Relaxed structures: ZrTaRu

The outermost plane of Ru on both faces of a (110) film of ZrTaRu was replaced by Fe, Co or Rh. The film has 15 atoms in its cell. They relaxed, at the in-plane lattice that an earlier step gave it.

A (110) film of ZrTaRu, about 11 Å thick, relaxed in PBEsol:
15
Lattice="5.585 0.0003 0 -1.816 4.1212 0 0 0 22.0077" pbc="T T F"
Zr -0.877 2.074 6.35
Ta 1.913 3.304 6.635
Ru 1.594 0.702 6.669
Zr 0.01 0.004 8.708
Ta 2.978 1.312 8.747
Ru 0.655 2.75 8.764
Ru 1.57 0.692 11.004
Zr -0.891 2.068 11.004
Ta 2.057 3.367 11.004
Ru 0.655 2.75 13.244
Zr 0.01 0.004 13.3
Ta 2.978 1.312 13.26
Ru 1.594 0.702 15.339
Ta 1.913 3.304 15.373
Zr -0.877 2.074 15.657

A (110) film of ZrTaRu, about 11 Å thick, relaxed in r2SCAN:
15
Lattice="5.585 0.0003 0 -1.816 4.1212 0 0 0 22.0077" pbc="T T F"
Zr -0.876 2.075 6.274
Ru 1.593 0.702 6.615
Ta 1.91 3.302 6.589
Zr 0.011 0.005 8.68
Ta 2.977 1.312 8.719
Ru 0.658 2.751 8.733
Ru 1.571 0.692 11.004
Zr -0.89 2.068 11.004
Ta 2.057 3.367 11.004
Zr 0.011 0.005 13.328
Ta 2.977 1.312 13.289
Ru 0.658 2.751 13.274
Ru 1.593 0.702 15.393
Ta 1.91 3.302 15.419
Zr -0.876 2.075 15.733

A (110) film of ZrTaRu, about 11 Å thick, with Fe for the outermost Ru, relaxed in PBEsol:
15
Lattice="5.585 0.0003 0 -1.816 4.1212 0 0 0 22.3053" pbc="T T F"
Zr -0.858 2.082 6.555
Ta 1.872 3.286 6.812
Fe 1.639 0.722 6.933
Zr 0.016 0.007 8.846
Ta 2.965 1.307 8.889
Ru 0.644 2.744 8.925
Ru 1.567 0.691 11.153
Zr -0.898 2.065 11.153
Ta 2.06 3.368 11.153
Ta 2.965 1.307 13.416
Ru 0.644 2.744 13.381
Zr 0.016 0.007 13.46
Fe 1.639 0.722 15.372
Ta 1.872 3.286 15.493
Zr -0.858 2.082 15.75

A (110) film of ZrTaRu, about 11 Å thick, with Fe for the outermost Ru, relaxed in r2SCAN:
15
Lattice="5.585 0.0003 0 -1.816 4.1212 0 0 0 22.3053" pbc="T T F"
Zr -0.855 2.084 6.478
Ta 1.87 3.285 6.764
Fe 1.635 0.72 6.876
Zr 0.016 0.007 8.818
Ta 2.964 1.306 8.86
Ru 0.646 2.745 8.89
Ru 1.568 0.691 11.153
Zr -0.894 2.067 11.153
Ta 2.057 3.367 11.153
Ta 2.964 1.306 13.445
Ru 0.646 2.745 13.415
Zr 0.016 0.007 13.487
Fe 1.635 0.72 15.43
Ta 1.87 3.285 15.541
Zr -0.855 2.084 15.827

A (110) film of ZrTaRu, about 11 Å thick, with Co for the outermost Ru, spin-polarized, relaxed in PBEsol:
15
Lattice="5.585 0.0003 0 -1.816 4.1212 0 0 0 22.3053" pbc="T T F"
Zr 4.671 2.058 6.55
Ta 1.839 3.271 6.823
Co 1.678 0.74 6.929
Zr 0.014 0.006 8.825
Ta 2.98 1.313 8.895
Ru 0.657 2.75 8.937
Ru 1.583 0.698 11.153
Zr -0.886 2.07 11.153
Ta 2.077 3.376 11.153
Ta 2.98 1.313 13.411
Ru 0.657 2.75 13.368
Zr 0.014 0.006 13.481
Co 1.678 0.74 15.376
Ta 1.839 3.271 15.482
Zr 4.671 2.058 15.756

A (110) film of ZrTaRu, about 11 Å thick, with Co for the outermost Ru, spin-polarized, relaxed in r2SCAN:
15
Lattice="5.585 0.0003 0 -1.816 4.1212 0 0 0 22.3053" pbc="T T F"
Zr 4.66 2.054 6.439
Co 1.633 0.719 6.816
Ta 1.887 3.292 6.775
Zr 0.025 0.011 8.81
Ta 2.978 1.312 8.863
Ru 0.656 2.75 8.892
Ru 1.586 0.699 11.153
Zr -0.878 2.074 11.153
Ta 2.068 3.372 11.153
Ta 2.978 1.312 13.442
Ru 0.656 2.75 13.413
Zr 0.025 0.011 13.495
Co 1.633 0.719 15.49
Ta 1.887 3.292 15.53
Zr 4.66 2.054 15.866

A (110) film of ZrTaRu, about 11 Å thick, with Rh for the outermost Ru, relaxed in PBEsol:
15
Lattice="5.585 0.0003 0 -1.816 4.1212 0 0 0 22.3053" pbc="T T F"
Zr 4.66 2.053 6.489
Rh 1.581 0.697 6.781
Ta 1.907 3.301 6.806
Zr 0.02 0.009 8.848
Ta 2.993 1.319 8.893
Ru 0.679 2.76 8.921
Ru 1.581 0.696 11.153
Zr -0.88 2.073 11.153
Ta 2.072 3.374 11.153
Ta 2.993 1.319 13.412
Ru 0.679 2.76 13.385
Zr 0.02 0.009 13.457
Rh 1.581 0.697 15.525
Ta 1.907 3.301 15.499
Zr 4.66 2.053 15.817

A (110) film of ZrTaRu, about 11 Å thick, with Rh for the outermost Ru, relaxed in r2SCAN:
15
Lattice="5.585 0.0003 0 -1.816 4.1212 0 0 0 22.3053" pbc="T T F"
Zr 4.657 2.052 6.408
Rh 1.578 0.695 6.723
Ta 1.896 3.296 6.764
Zr 0.025 0.011 8.819
Ta 2.998 1.321 8.866
Ru 0.684 2.762 8.895
Ru 1.584 0.698 11.153
Zr -0.88 2.073 11.153
Ta 2.075 3.375 11.153
Ta 2.998 1.321 13.44
Ru 0.684 2.762 13.411
Zr 0.025 0.011 13.486
Ta 1.896 3.296 15.541
Rh 1.578 0.695 15.582
Zr 4.657 2.052 15.898
